Relaxed structures: HfCoAl5

One point defect at a time was put into HfCoAl5: Hf-on-Al antisite (12-fold site); Hf vacancy; Al-on-Hf antisite. The perfect cell has 28 atoms. Its lattice was held, and the atoms relaxed.

HfCoAl5 (P4/mmm), relaxed in mBEEF (VASP):
{"group": "P4/mmm", "cell": {"a": 4.057, "c": 6.585}, "sites": [["Al", "1c", 0.5, 0.5, 0], ["Al", "4i", 0, 0.5, 0.3042], ["Co", "1b", 0, 0, 0.5], ["Hf", "1a", 0, 0, 0]]}

A neutral Hf-on-Al antisite (12-fold site) in HfCoAl5 (P4/mmm), 28-atom cell, relaxed in r2SCAN (our DFT code):
{"group": "I4/mmm", "cell": {"a": 8.161, "c": 13.245}, "sites": [["Al", "2a", 0, 0, 0], ["Al", "4c", 0, 0.5, 0], ["Al", "16n", 0, 0.2417, 0.3487], ["Al", "16n", 0, 0.2549, 0.1551], ["Co", "8f", 0.25, 0.25, 0.25], ["Hf", "2b", 0, 0, 0.5], ["Hf", "8h", 0.2424, 0.2424, 0]]}

A neutral Hf-on-Al antisite (12-fold site) in HfCoAl5 (P4/mmm), 28-atom cell, relaxed in PBEsol (VASP):
{"group": "I4/mmm", "cell": {"a": 8.141, "c": 13.239}, "sites": [["Al", "2a", 0, 0, 0], ["Al", "4c", 0, 0.5, 0], ["Al", "16n", 0, 0.2425, 0.3489], ["Al", "16n", 0, 0.2546, 0.1546], ["Co", "8f", 0.25, 0.25, 0.25], ["Hf", "2b", 0, 0, 0.5], ["Hf", "8h", 0.2432, 0.2432, 0]]}

A neutral Hf-on-Al antisite (12-fold site) in HfCoAl5 (P4/mmm), 28-atom cell, relaxed in mBEEF (VASP):
{"group": "I4/mmm", "cell": {"a": 8.114, "c": 13.169}, "sites": [["Al", "2a", 0, 0, 0], ["Al", "4c", 0, 0.5, 0], ["Al", "16n", 0, 0.2415, 0.3489], ["Al", "16n", 0, 0.2558, 0.1545], ["Co", "8f", 0.25, 0.25, 0.25], ["Hf", "2b", 0, 0, 0.5], ["Hf", "8h", 0.2431, 0.2431, 0]]}

A neutral Hf vacancy in HfCoAl5 (P4/mmm), 28-atom cell, relaxed in r2SCAN (our DFT code):
{"group": "I4/mmm", "cell": {"a": 8.161, "c": 13.245}, "sites": [["Al", "8h", 0.2457, 0.2457, 0], ["Al", "16n", 0, 0.2451, 0.1504], ["Al", "16n", 0, 0.2527, 0.3471], ["Co", "4d", 0, 0.5, 0.25], ["Co", "4e", 0, 0, 0.2542], ["Hf", "2b", 0, 0, 0.5], ["Hf", "4c", 0, 0.5, 0]]}

A neutral Hf vacancy in HfCoAl5 (P4/mmm), 28-atom cell, relaxed in PBEsol (VASP):
{"group": "I4/mmm", "cell": {"a": 8.141, "c": 13.239}, "sites": [["Al", "8h", 0.2455, 0.2455, 0], ["Al", "16n", 0, 0.2451, 0.1502], ["Al", "16n", 0, 0.2526, 0.3475], ["Co", "4d", 0, 0.5, 0.25], ["Co", "4e", 0, 0, 0.2544], ["Hf", "2b", 0, 0, 0.5], ["Hf", "4c", 0, 0.5, 0]]}

A neutral Hf vacancy in HfCoAl5 (P4/mmm), 28-atom cell, relaxed in mBEEF (VASP):
{"group": "I4/mmm", "cell": {"a": 8.114, "c": 13.169}, "sites": [["Al", "8h", 0.2449, 0.2449, 0], ["Al", "16n", 0, 0.2446, 0.1497], ["Al", "16n", 0, 0.2529, 0.3474], ["Co", "4d", 0, 0.5, 0.25], ["Co", "4e", 0, 0, 0.2549], ["Hf", "2b", 0, 0, 0.5], ["Hf", "4c", 0, 0.5, 0]]}

A neutral Al-on-Hf antisite in HfCoAl5 (P4/mmm), 28-atom cell, relaxed in r2SCAN (our DFT code):
{"group": "I4/mmm", "cell": {"a": 8.161, "c": 13.245}, "sites": [["Al", "2a", 0, 0, 0], ["Al", "8h", 0.2458, 0.2458, 0], ["Al", "16n", 0, 0.2474, 0.1515], ["Al", "16n", 0, 0.2522, 0.348], ["Co", "4d", 0, 0.5, 0.25], ["Co", "4e", 0, 0, 0.2547], ["Hf", "2b", 0, 0, 0.5], ["Hf", "4c", 0, 0.5, 0]]}

A neutral Al-on-Hf antisite in HfCoAl5 (P4/mmm), 28-atom cell, relaxed in PBEsol (VASP):
{"group": "I4/mmm", "cell": {"a": 8.141, "c": 13.239}, "sites": [["Al", "2a", 0, 0, 0], ["Al", "8h", 0.2462, 0.2462, 0], ["Al", "16n", 0, 0.2478, 0.1516], ["Al", "16n", 0, 0.2521, 0.3484], ["Co", "4d", 0, 0.5, 0.25], ["Co", "4e", 0, 0, 0.2548], ["Hf", "2b", 0, 0, 0.5], ["Hf", "4c", 0, 0.5, 0]]}

A neutral Al-on-Hf antisite in HfCoAl5 (P4/mmm), 28-atom cell, relaxed in mBEEF (VASP):
{"group": "I4/mmm", "cell": {"a": 8.114, "c": 13.169}, "sites": [["Al", "2a", 0, 0, 0], ["Al", "8h", 0.2469, 0.2469, 0], ["Al", "16n", 0, 0.2487, 0.1514], ["Al", "16n", 0, 0.2518, 0.3483], ["Co", "4d", 0, 0.5, 0.25], ["Co", "4e", 0, 0, 0.2535], ["Hf", "2b", 0, 0, 0.5], ["Hf", "4c", 0, 0.5, 0]]}
